Crystal record: MgCd3Zn2S6 (Cm)

The starting structure is that of ZnS (P6_3mc), with 1/2 of the Zn replaced by Cd and 1/6 of the Zn replaced by Mg in one ordered arrangement.

VASP relaxed the cell in HSE06, with PBE PAW potentials (Mg, S, Zn, Cd), a 450 eV cutoff, Gaussian smearing of 0.02 eV, 25% exact exchange screened at 0.2 1/Å, and energies, forces and stresses corrected to twice the k-points along each axis by r2SCAN's change. A copy was also relaxed with r2SCAN (VASP).

Computing times, on virtual CPUs of a shared Intel Xeon server
Method | k-points | One run
HSE06 (VASP) | 3×2×3 | 4.5 min on 16 CPUs
r2SCAN (VASP) | 6×4×6 | 4.6 min on 12 CPUs
MS1 (VASP) | 6×4×6 | 6.8 min on 6 CPUs
LC-ωPBE (VASP) | 3×2×3 | 2.9 min on 16 CPUs
One run is the wall time to compute the 12-atom cell from scratch, at fixed geometry with those k-points, plus any analysis of its bands, orbitals and charges, which differs between methods. Semilocal runs correct the energies, forces and stresses of HSE06 (VASP) for a coarse k-mesh, and a single run's time leaves them out.

The formation energy's elemental references include the S8 molecule. The HSE06 k-mesh is coarse, which can put its gap about 0.1 eV off.

data_MgCd3Zn2S6
_symmetry_space_group_name_H-M 'Cm'
_symmetry_Int_Tables_number 8
_cell_length_a 20.995
_cell_length_b 4.018
_cell_length_c 6.568
_cell_angle_alpha 90
_cell_angle_beta 90
_cell_angle_gamma 90
loop_
_atom_site_label
_atom_site_fract_x
_atom_site_fract_y
_atom_site_fract_z
Mg1 0.5587 0 0.001
S1 0.8811 0 0.615
S2 0.4495 0 0.1164
S3 0.2217 0 0.6087
S4 0.7762 0 0.1426
S5 0.5636 0 0.6247
S6 0.1076 0 0.1406
Zn1 0.7743 0 0.4998
Zn2 0.1136 0 0.5005
Cd1 0.8874 0 0.0005
Cd2 0.4468 0 0.5029
Cd3 0.2195 0 0.9974

At 0 K, the machine-learned potential PET-OMat-S finds no imaginary vibration in a supercell of 48 atoms.

Band gap (eV): HSE06 gives 2.71, r2SCAN gives 2.10
Formation energy (eV/atom): HSE06 gives −0.930, r2SCAN gives −0.984
Volume per atom (Å³): HSE06 gives 23.08, r2SCAN gives 22.89

In HSE06 the gap is direct; the valence edge is mainly S p; the conduction edge is mainly S s, Cd s and Zn s. LC-ωPBE typically makes a semiconductor's gap 4.5 eV too wide. The hybrid LC-ωPBE in the program VASP disagrees on the band gap, giving 8.01 eV.